Relaxed structures: ZnS

In ZnS, one S atom in 15 (site 1 of 5) was replaced by As, Br or Te. All runs used one cell of 30 atoms, in which the atoms and the lattice relaxed.

ZnS (R3m), relaxed in r2SCAN+D3(BJ):
{"group": "R3m", "cell": {"a": 3.787, "c": 46.579}, "sites": [["S", "3a", 0, 0, 0.0499], ["S", "3a", 0, 0, 0.1833], ["S", "3a", 0, 0, 0.3165], ["S", "3a", 0, 0, 0.4499], ["S", "3a", 0, 0, 0.5834], ["Zn", "3a", 0, 0, 0.1334], ["Zn", "3a", 0, 0, 0.2667], ["Zn", "3a", 0, 0, 0.4], ["Zn", "3a", 0, 0, 0.5334], ["Zn", "3a", 0, 0, 0]]}

As substituting for S (site 1 of 5) in ZnS (R3m), 1 in 15, relaxed in r2SCAN:
30
Lattice="-5.7102 -3.2968 0.0002 5.7102 -3.2969 -0.0001 1.903 1.0987 15.7473" pbc="T T T"
Zn -1.903 -3.297 0.026
Zn 1.903 -3.296 0.026
Zn -0.001 -0.001 0.058
S -3.791 -2.189 0.837
S 0 -2.216 0.841
S 3.791 -2.189 0.841
Zn -3.797 -2.192 3.165
Zn 0 -2.21 3.171
Zn 3.797 -2.192 3.171
S 0.002 -4.405 3.955
S -1.899 -1.096 3.955
S 1.897 -1.093 3.955
Zn 0.007 -4.402 6.288
Zn -1.909 -1.102 6.288
Zn 1.902 -1.09 6.288
S -3.806 -2.197 7.101
S 0 -2.199 7.067
S 3.806 -2.197 7.067
Zn -3.806 -2.198 9.449
Zn 0 -2.198 9.394
Zn 3.806 -2.198 9.394
S -0.018 -4.386 10.203
S -1.886 -1.089 10.204
S 1.903 -1.119 10.203
Zn -0.025 -4.382 12.539
Zn -1.879 -1.085 12.54
Zn 1.903 -1.128 12.539
As -3.808 -2.198 13.433
S 0 -2.198 13.396
S 3.806 -2.198 13.396

As substituting for S (site 1 of 5) in ZnS (R3m), 1 in 15, relaxed in PBEsol:
30
Lattice="-5.6731 -3.2753 0.0002 5.6731 -3.2755 -0.0001 1.8905 1.0915 15.6549" pbc="T T T"
Zn -1.89 -3.276 0.022
Zn 1.891 -3.274 0.022
Zn -0.001 -0.001 0.066
S -3.767 -2.175 0.832
S 0 -2.202 0.837
S 3.766 -2.175 0.837
Zn -3.771 -2.177 3.145
Zn 0 -2.197 3.152
Zn 3.771 -2.177 3.152
S 0.002 -4.378 3.932
S -1.886 -1.089 3.932
S 1.883 -1.085 3.932
Zn 0.007 -4.374 6.251
Zn -1.897 -1.095 6.251
Zn 1.889 -1.082 6.251
S 0 -2.185 7.024
S 3.78 -2.183 7.024
S -3.781 -2.183 7.062
Zn 0 -2.184 9.337
Zn 3.782 -2.184 9.337
Zn -3.782 -2.183 9.396
S -0.018 -4.357 10.143
S -1.873 -1.081 10.144
S 1.891 -1.113 10.143
Zn -0.029 -4.351 12.464
Zn -1.864 -1.076 12.465
Zn 1.891 -1.125 12.464
S 0 -2.184 13.319
S 3.782 -2.184 13.319
As -3.783 -2.184 13.357

As substituting for S (site 1 of 5) in ZnS (R3m), 1 in 15, relaxed in r2SCAN+D3(BJ):
30
Lattice="-5.6792 -3.2789 0.0002 5.6793 -3.279 -0.0001 1.8927 1.0927 15.6691" pbc="T T T"
Zn -1.892 -3.279 0.022
Zn 1.893 -3.278 0.022
Zn -0.001 -0.001 0.06
S -3.771 -2.177 0.832
S 0 -2.204 0.837
S 3.77 -2.177 0.837
Zn -3.776 -2.18 3.147
Zn 0 -2.198 3.155
Zn 3.776 -2.18 3.154
S 0.002 -4.381 3.935
S -1.888 -1.09 3.935
S 1.886 -1.086 3.935
Zn 0.007 -4.378 6.257
Zn -1.899 -1.096 6.257
Zn 1.891 -1.084 6.256
S 0 -2.187 7.032
S 3.785 -2.185 7.032
S -3.785 -2.185 7.068
Zn 0 -2.186 9.347
Zn 3.786 -2.186 9.347
Zn -3.786 -2.186 9.404
S -0.018 -4.362 10.153
S -1.875 -1.083 10.154
S 1.893 -1.113 10.153
Zn -0.026 -4.357 12.477
Zn -1.868 -1.079 12.478
Zn 1.893 -1.123 12.477
S 0 -2.186 13.33
S 3.786 -2.186 13.33
As -3.787 -2.186 13.367

Br substituting for S (site 1 of 5) in ZnS (R3m), 1 in 15, relaxed in r2SCAN:
30
Lattice="-5.7694 -3.331 0.0004 5.7697 -3.3314 -0.0002 1.9224 1.1099 15.789" pbc="T T T"
Zn -1.922 -3.332 0.06
Zn 1.923 -3.33 0.059
Zn -0.001 0 0.334
S -3.825 -2.208 0.836
S 0 -2.246 0.84
S 3.825 -2.209 0.84
Zn -3.835 -2.214 3.202
Zn -0.001 -2.235 3.207
Zn 3.834 -2.214 3.207
S 0.001 -4.451 3.955
S -1.919 -1.108 3.955
S 1.916 -1.105 3.954
Zn 0.006 -4.447 6.304
Zn -1.929 -1.113 6.304
Zn 1.922 -1.103 6.303
S -3.846 -2.22 7.101
S 0 -2.222 7.067
S 3.845 -2.221 7.066
Zn -3.847 -2.221 9.446
Zn -0.001 -2.222 9.393
Zn 3.845 -2.221 9.393
S -0.013 -4.436 10.21
S -1.912 -1.104 10.21
S 1.922 -1.125 10.21
Zn -0.217 -4.316 12.505
Zn 1.923 -1.362 12.504
Zn -1.703 -0.983 12.504
Br -3.845 -2.22 13.434
S 0.001 -2.221 13.46
S 3.846 -2.22 13.459

Br substituting for S (site 1 of 5) in ZnS (R3m), 1 in 15, relaxed in PBEsol:
30
Lattice="-5.7338 -3.3104 0.0005 5.734 -3.3107 -0.0002 1.9103 1.1029 15.6711" pbc="T T T"
Zn -1.91 -3.311 0.06
Zn 1.911 -3.31 0.06
Zn -0.001 0 0.317
S -3.8 -2.194 0.829
S 0 -2.233 0.833
S 3.801 -2.194 0.833
Zn -3.812 -2.201 3.178
Zn -0.001 -2.22 3.185
Zn 3.811 -2.201 3.184
S 0.002 -4.423 3.924
S -1.907 -1.101 3.924
S 1.904 -1.098 3.924
Zn 0.006 -4.42 6.259
Zn -1.917 -1.107 6.259
Zn 1.91 -1.095 6.259
S -3.822 -2.207 7.049
S 0 -2.208 7.012
S 3.821 -2.207 7.012
Zn -0.002 -2.208 9.326
Zn 3.821 -2.208 9.326
Zn -3.824 -2.208 9.38
S -0.013 -4.408 10.131
S -1.901 -1.097 10.131
S 1.91 -1.118 10.131
Zn -0.209 -4.294 12.413
Zn 1.911 -1.344 12.413
Zn -1.7 -0.981 12.413
Br -3.822 -2.207 13.335
S 0.001 -2.208 13.361
S 3.822 -2.206 13.361

Br substituting for S (site 1 of 5) in ZnS (R3m), 1 in 15, relaxed in r2SCAN+D3(BJ):
30
Lattice="-5.7358 -3.3116 0 5.7356 -3.3113 0 1.912 1.1039 15.6998" pbc="T T T"
Zn -1.911 -3.312 0.057
Zn 1.912 -3.31 0.057
Zn 0 0 0.33
S -3.801 -2.195 0.827
S 0 -2.234 0.831
S 3.801 -2.194 0.831
Zn -3.812 -2.201 3.179
Zn 0 -2.221 3.185
Zn 3.812 -2.201 3.185
S 0.002 -4.424 3.929
S -1.907 -1.101 3.929
S 1.905 -1.097 3.929
Zn 0.006 -4.42 6.265
Zn -1.917 -1.107 6.265
Zn 1.911 -1.096 6.265
S 0 -2.209 7.026
S 3.823 -2.207 7.026
S -3.823 -2.207 7.061
Zn -0.001 -2.208 9.341
Zn 3.823 -2.208 9.341
Zn -3.824 -2.208 9.393
S -0.012 -4.409 10.155
S -1.901 -1.098 10.155
S 1.911 -1.117 10.155
Zn -0.212 -4.293 12.438
Zn 1.912 -1.348 12.438
Zn -1.699 -0.981 12.438
Br -3.824 -2.208 13.37
S 0.001 -2.208 13.39
S 3.824 -2.207 13.39

Te substituting for S (site 1 of 5) in ZnS (R3m), 1 in 15, relaxed in r2SCAN:
30
Lattice="-5.7609 -3.3261 0 5.761 -3.3262 0 1.9204 1.1087 15.7436" pbc="T T T"
Zn -1.919 -3.327 0.027
Zn 1.92 -3.325 0.027
Zn -0.001 -0.001 0.221
S -3.813 -2.201 0.851
S 0 -2.25 0.859
S 3.813 -2.201 0.859
Zn -3.823 -2.207 3.184
Zn 0 -2.237 3.196
Zn 3.824 -2.207 3.196
S 0.004 -4.449 3.954
S -1.913 -1.104 3.954
S 1.91 -1.098 3.954
Zn 0.011 -4.445 6.293
Zn -1.929 -1.114 6.293
Zn 1.918 -1.094 6.294
S 0 -2.22 7.04
S 3.839 -2.216 7.04
S -3.839 -2.216 7.102
Zn 0 -2.218 9.368
Zn 3.84 -2.217 9.368
Zn -3.84 -2.217 9.465
S -0.03 -4.418 10.168
S -1.89 -1.091 10.169
S 1.92 -1.143 10.168
Zn -0.167 -4.339 12.501
Zn 1.92 -1.302 12.501
Zn -1.753 -1.012 12.502
Te -3.841 -2.218 13.386
S 0 -2.218 13.401
S 3.841 -2.217 13.401

Te substituting for S (site 1 of 5) in ZnS (R3m), 1 in 15, relaxed in PBEsol:
30
Lattice="-5.7237 -3.3046 0 5.7238 -3.3047 0 1.9079 1.1015 15.6453" pbc="T T T"
Zn -1.906 -3.305 0.026
Zn 1.908 -3.303 0.026
Zn -0.002 -0.001 0.221
S -3.788 -2.187 0.844
S 0 -2.236 0.853
S 3.788 -2.187 0.853
Zn -3.798 -2.193 3.163
Zn 0 -2.223 3.176
Zn 3.799 -2.193 3.176
S 0.004 -4.421 3.929
S -1.9 -1.097 3.929
S 1.897 -1.09 3.929
Zn 0.012 -4.417 6.254
Zn -1.918 -1.107 6.254
Zn 1.905 -1.086 6.254
S 0 -2.205 6.994
S 3.814 -2.202 6.994
S -3.814 -2.202 7.061
Zn 0 -2.204 9.308
Zn 3.815 -2.203 9.308
Zn -3.815 -2.203 9.41
S -0.03 -4.389 10.105
S -1.878 -1.084 10.106
S 1.907 -1.136 10.105
Zn -0.169 -4.309 12.421
Zn 1.908 -1.296 12.421
Zn -1.739 -1.004 12.423
Te -3.816 -2.203 13.302
S 0 -2.204 13.32
S 3.816 -2.203 13.32

Te substituting for S (site 1 of 5) in ZnS (R3m), 1 in 15, relaxed in r2SCAN+D3(BJ):
30
Lattice="-5.7298 -3.3081 0 5.7299 -3.3083 0 1.91 1.1028 15.6653" pbc="T T T"
Zn -1.908 -3.309 0.026
Zn 1.91 -3.306 0.026
Zn -0.002 -0.001 0.222
S -3.791 -2.189 0.846
S 0 -2.239 0.855
S 3.791 -2.189 0.855
Zn -3.802 -2.195 3.167
Zn 0 -2.226 3.18
Zn 3.803 -2.195 3.18
S 0.005 -4.426 3.934
S -1.902 -1.098 3.934
S 1.899 -1.091 3.934
Zn 0.012 -4.421 6.262
Zn -1.92 -1.108 6.262
Zn 1.907 -1.087 6.262
S 0 -2.208 7.004
S 3.818 -2.204 7.004
S -3.818 -2.204 7.069
Zn 0 -2.206 9.32
Zn 3.819 -2.206 9.32
Zn -3.819 -2.205 9.42
S -0.03 -4.394 10.118
S -1.879 -1.085 10.119
S 1.91 -1.137 10.118
Zn -0.168 -4.314 12.437
Zn 1.91 -1.296 12.437
Zn -1.742 -1.006 12.439
Te -3.82 -2.206 13.32
S 0 -2.206 13.337
S 3.82 -2.205 13.337
